Relaxed structures: Co2PtPd

In Co2PtPd, every Pd atom was replaced by Mn or Ni. Each began in the structure of Co2PtPd, and the atoms and the lattice relaxed within its symmetry.

Co2PtPd (Pmmm), spin-polarized, relaxed in PBEsol (VASP):
{"group": "Pmmm", "cell": {"a": 2.639, "b": 3.671, "c": 5.282}, "sites": [["Co", "2q", 0, 0, 0.2524], ["Pd", "1f", 0.5, 0.5, 0], ["Pt", "1h", 0.5, 0.5, 0.5]]}

Co2PtNi (Pmmm), spin-polarized, relaxed in PBEsol (VASP):
{"group": "Pmmm", "cell": {"a": 2.577, "b": 3.583, "c": 5.077}, "sites": [["Co", "2q", 0, 0, 0.2307], ["Ni", "1f", 0.5, 0.5, 0], ["Pt", "1h", 0.5, 0.5, 0.5]]}

Co2PtNi (Pmmm), held on the lattice of Co2PtPd, spin-polarized, relaxed in PBEsol (VASP):
{"group": "Pmmm", "cell": {"a": 2.639, "b": 3.671, "c": 5.282}, "sites": [["Co", "2q", 0, 0, 0.2282], ["Ni", "1f", 0.5, 0.5, 0], ["Pt", "1h", 0.5, 0.5, 0.5]]}
